Relaxed structures: InAlNSb

In InAlNSb, every In atom was replaced by Ga or As. Each began in the structure of InAlNSb, and the atoms and the lattice relaxed within its symmetry.

GaAlNSb (P3m1), unstable to distortion according to a learned potential, relaxed in PBEsol:
{"group": "P3m1", "cell": {"a": 3.134, "c": 8.432}, "sites": [["Al", "1a", 0, 0, 0.6499], ["Ga", "1c", "2/3", "1/3", 0.9577], ["N", "1a", 0, 0, 0.8742], ["Sb", "1c", "2/3", "1/3", 0.2781]]}

AsAlNSb (P3m1), unstable to distortion according to a learned potential, relaxed in PBEsol:
{"group": "P3m1", "cell": {"a": 3.914, "c": 6.123}, "sites": [["Al", "1a", 0, 0, 0.5824], ["As", "1c", "2/3", "1/3", 0.9177], ["N", "1a", 0, 0, 0.8888], ["Sb", "1c", "2/3", "1/3", 0.371]]}

AsAlNSb (P3m1), held on the lattice of InAlNSb, relaxed in PBEsol:
{"group": "P3m1", "cell": {"a": 3.874, "c": 6.554}, "sites": [["Al", "1a", 0, 0, 0.5909], ["As", "1c", "2/3", "1/3", 0.9175], ["N", "1a", 0, 0, 0.8778], ["Sb", "1c", "2/3", "1/3", 0.3738]]}
